Relaxed structures: GaAlP2

One point defect at a time was put into GaAlP2: Al vacancy; Ga-on-Al antisite; P-on-Ga antisite. The perfect cell has 32 atoms. Its lattice was held, and the atoms relaxed.

A neutral Al vacancy in GaAlP2 (I-42d), 32-atom cell, spin-polarized, relaxed in PBEsol:
{"group": "I-4", "cell": {"a": 7.715, "c": 21.828}, "sites": [["Al", "2a", 0, 0, 0], ["Al", "2c", 0, 0.5, 0.25], ["Al", "2d", 0, 0.5, 0.75], ["Al", "8g", 0.2442, 0.7525, 0.3775], ["Ga", "4e", 0, 0, 0.2487], ["Ga", "4f", 0, 0.5, 0.5012], ["Ga", "8g", 0.2438, 0.2481, 0.3774], ["P", "8g", 0.0002, 0.7483, 0.186], ["P", "8g", 0.0007, 0.7519, 0.6873], ["P", "8g", 0.0008, 0.25, 0.9369], ["P", "8g", 0.0013, 0.2424, 0.4433]]}

A neutral Ga-on-Al antisite in GaAlP2 (I-42d), 32-atom cell, relaxed in PBEsol:
{"group": "I-4", "cell": {"a": 7.715, "c": 21.828}, "sites": [["Al", "2a", 0, 0, 0], ["Al", "2c", 0, 0.5, 0.25], ["Al", "2d", 0, 0.5, 0.75], ["Al", "8g", 0.2497, 0.25, 0.625], ["Ga", "2b", 0, 0, 0.5], ["Ga", "4e", 0, 0, 0.2498], ["Ga", "4f", 0, 0.5, 0], ["Ga", "8g", 0.2496, 0.2497, 0.3751], ["P", "8g", 0.0003, 0.2501, 0.4376], ["P", "8g", 0.0006, 0.7502, 0.1873], ["P", "8g", 0.0006, 0.7506, 0.6876], ["P", "8g", 0.0006, 0.2506, 0.9375]]}

A neutral P-on-Ga antisite in GaAlP2 (I-42d), 32-atom cell, spin-polarized, relaxed in PBEsol:
{"group": "I-4", "cell": {"a": 7.715, "c": 21.828}, "sites": [["Al", "4e", 0, 0, 0.2505], ["Al", "4f", 0, 0.5, 0.0023], ["Al", "8g", 0.2493, 0.2498, 0.8755], ["Ga", "2b", 0, 0, 0.5], ["Ga", "2c", 0, 0.5, 0.25], ["Ga", "2d", 0, 0.5, 0.75], ["Ga", "8g", 0.2494, 0.2501, 0.1248], ["P", "2a", 0, 0, 0], ["P", "8g", 0.0001, 0.2497, 0.1873], ["P", "8g", 0.0004, 0.2519, 0.6871], ["P", "8g", 0.0005, 0.7519, 0.4371], ["P", "8g", 0.001, 0.748, 0.9393]]}
